Relaxed structures: SrLaAsS

In SrLaAsS, every As atom was replaced by P, Sb or Bi. Each began in the structure of SrLaAsS, and the atoms and the lattice relaxed within its symmetry.

SrLaAsS (R3m), relaxed in r2SCAN+SOC (our DFT code):
{"group": "R3m", "cell": {"a": 4.356, "c": 21.224}, "sites": [["As", "3a", 0, 0, 0.2447], ["La", "3a", 0, 0, 0.5014], ["S", "3a", 0, 0, 0.7527], ["Sr", "3a", 0, 0, 0]]}

SrLaAsS (R3m), relaxed in TM (VASP):
{"group": "R3m", "cell": {"a": 4.324, "c": 21.058}, "sites": [["As", "3a", 0, 0, 0.2449], ["La", "3a", 0, 0, 0.5011], ["S", "3a", 0, 0, 0.7527], ["Sr", "3a", 0, 0, 0.0002]]}

SrLaPS (R3m), relaxed in PBEsol (VASP):
{"group": "R3m", "cell": {"a": 4.246, "c": 20.737}, "sites": [["La", "3a", 0, 0, 0.4971], ["P", "3a", 0, 0, 0.756], ["S", "3a", 0, 0, 0.2471], ["Sr", "3a", 0, 0, 0.001]]}

SrLaPS (R3m), relaxed in r2SCAN (our DFT code):
{"group": "R3m", "cell": {"a": 4.301, "c": 21.047}, "sites": [["La", "3a", 0, 0, 0.5034], ["P", "3a", 0, 0, 0.2441], ["S", "3a", 0, 0, 0.7525], ["Sr", "3a", 0, 0, 0.9987]]}

SrLaPS (R3m), relaxed in r2SCAN+SOC (our DFT code):
{"group": "R3m", "cell": {"a": 4.301, "c": 21.047}, "sites": [["La", "3a", 0, 0, 0.5034], ["P", "3a", 0, 0, 0.2441], ["S", "3a", 0, 0, 0.7525], ["Sr", "3a", 0, 0, 0.9987]]}

SrLaPS (R3m), relaxed in TM (VASP):
{"group": "R3m", "cell": {"a": 4.27, "c": 20.885}, "sites": [["La", "3a", 0, 0, 0.5033], ["P", "3a", 0, 0, 0.2443], ["S", "3a", 0, 0, 0.7524], ["Sr", "3a", 0, 0, 0.9988]]}

SrLaSbS (R3m), relaxed in PBEsol (VASP):
{"group": "R3m", "cell": {"a": 4.428, "c": 21.529}, "sites": [["La", "3a", 0, 0, 0.4942], ["S", "3a", 0, 0, 0.754], ["Sb", "3a", 0, 0, 0.2459], ["Sr", "3a", 0, 0, 0.0047]]}

SrLaSbS (R3m), relaxed in r2SCAN (our DFT code):
{"group": "R3m", "cell": {"a": 4.497, "c": 21.861}, "sites": [["La", "3a", 0, 0, 0.4955], ["S", "3a", 0, 0, 0.7534], ["Sb", "3a", 0, 0, 0.2458], ["Sr", "3a", 0, 0, 0.0041]]}

SrLaSbS (R3m), relaxed in r2SCAN+SOC (our DFT code):
{"group": "R3m", "cell": {"a": 4.497, "c": 21.86}, "sites": [["La", "3a", 0, 0, 0.5045], ["S", "3a", 0, 0, 0.2466], ["Sb", "3a", 0, 0, 0.7542], ["Sr", "3a", 0, 0, 0.9959]]}

SrLaSbS (R3m), relaxed in TM (VASP):
{"group": "R3m", "cell": {"a": 4.452, "c": 21.675}, "sites": [["La", "3a", 0, 0, 0.495], ["S", "3a", 0, 0, 0.7533], ["Sb", "3a", 0, 0, 0.246], ["Sr", "3a", 0, 0, 0.0046]]}

SrLaBiS (R3m), relaxed in PBEsol (VASP):
{"group": "R3m", "cell": {"a": 4.457, "c": 21.712}, "sites": [["Bi", "3a", 0, 0, 0.7538], ["La", "3a", 0, 0, 0.5077], ["S", "3a", 0, 0, 0.2459], ["Sr", "3a", 0, 0, 0.9939]]}

SrLaBiS (R3m), relaxed in r2SCAN (our DFT code):
{"group": "R3m", "cell": {"a": 4.531, "c": 22.018}, "sites": [["Bi", "3a", 0, 0, 0.7539], ["La", "3a", 0, 0, 0.506], ["S", "3a", 0, 0, 0.2465], ["Sr", "3a", 0, 0, 0.9948]]}

SrLaBiS (R3m), relaxed in r2SCAN+SOC (our DFT code):
{"group": "R3m", "cell": {"a": 4.522, "c": 22.012}, "sites": [["Bi", "3a", 0, 0, 0.7537], ["La", "3a", 0, 0, 0.5062], ["S", "3a", 0, 0, 0.2467], ["Sr", "3a", 0, 0, 0.9946]]}

SrLaBiS (R3m), relaxed in TM (VASP):
{"group": "R3m", "cell": {"a": 4.479, "c": 21.87}, "sites": [["Bi", "3a", 0, 0, 0.2464], ["La", "3a", 0, 0, 0.4929], ["S", "3a", 0, 0, 0.7533], ["Sr", "3a", 0, 0, 0.0061]]}

SrLaSbS (R3m), held on the lattice of SrLaAsS, relaxed in HSE06 (our DFT code):
{"group": "R3m", "cell": {"a": 4.346, "c": 21.206}, "sites": [["La", "3a", 0, 0, 0.4945], ["S", "3a", 0, 0, 0.7524], ["Sb", "3a", 0, 0, 0.2469], ["Sr", "3a", 0, 0, 0.005]]}

SrLaSbS (R3m), held on the lattice of SrLaAsS, relaxed in PBEsol (VASP):
{"group": "R3m", "cell": {"a": 4.303, "c": 20.907}, "sites": [["La", "3a", 0, 0, 0.493], ["S", "3a", 0, 0, 0.7527], ["Sb", "3a", 0, 0, 0.2472], ["Sr", "3a", 0, 0, 0.006]]}

SrLaSbS (R3m), held on the lattice of SrLaAsS, relaxed in r2SCAN (our DFT code):
{"group": "R3m", "cell": {"a": 4.357, "c": 21.223}, "sites": [["La", "3a", 0, 0, 0.4944], ["S", "3a", 0, 0, 0.7522], ["Sb", "3a", 0, 0, 0.247], ["Sr", "3a", 0, 0, 0.0052]]}

SrLaSbS (R3m), held on the lattice of SrLaAsS, relaxed in r2SCAN+SOC (our DFT code):
{"group": "R3m", "cell": {"a": 4.356, "c": 21.223}, "sites": [["La", "3a", 0, 0, 0.5056], ["S", "3a", 0, 0, 0.2478], ["Sb", "3a", 0, 0, 0.753], ["Sr", "3a", 0, 0, 0.9948]]}

SrLaSbS (R3m), held on the lattice of SrLaAsS, relaxed in TM (VASP):
{"group": "R3m", "cell": {"a": 4.325, "c": 21.056}, "sites": [["La", "3a", 0, 0, 0.5063], ["S", "3a", 0, 0, 0.2478], ["Sb", "3a", 0, 0, 0.7528], ["Sr", "3a", 0, 0, 0.9943]]}
